Computed properties of Ta2AsP3 (Cm)

Ta2AsP3 was modelled from Nb2AsP3 (Cm; itself made from NbP2 by substitution) by replacing Nb by Ta.

PBE: plane-wave DFT (VASP), gave the structure
MACE-MPA-0: machine-learned potential, relaxed for itself

Computing times, on virtual CPUs of a shared server
Method | k-points | One run
PBE (VASP) | 12×12×6 | 4.1 min on 4 CPUs
MACE-MPA-0 | n/a | under 1 s on 1 CPU
One run is the wall time to compute the 6-atom cell from scratch, at fixed geometry with those k-points, plus any analysis of its bands, orbitals and charges, which differs between methods.

The formation energy's elemental references include orthorhombic P.

Property | Method and value
Formation energy (eV/atom) | PBE gives −0.631, MACE-MPA-0 gives −0.571
Volume per atom (Å³) | PBE gives 16.64, MACE-MPA-0 gives 16.53
Bulk modulus (GPa) | MACE-MPA-0 gives 152

It has no band gap in PBE.

At 0 K, MACE-MPA-0 finds no imaginary vibration in a supercell of 48 atoms.

The crystal is monoclinic, Cm (No. 8), with a = 9.013 Å, b = 3.313 Å, c = 7.637 Å, β = 118.9°. Its sites are P 2a (0.591, 0, 0.898), 2a (0.400, 0, 0.101), 2a (0.146, 0, 0.528); As 2a (0.870, 0, 0.476); Ta 2a (0.839, 0, 0.805), 2a (0.153, 0, 0.193).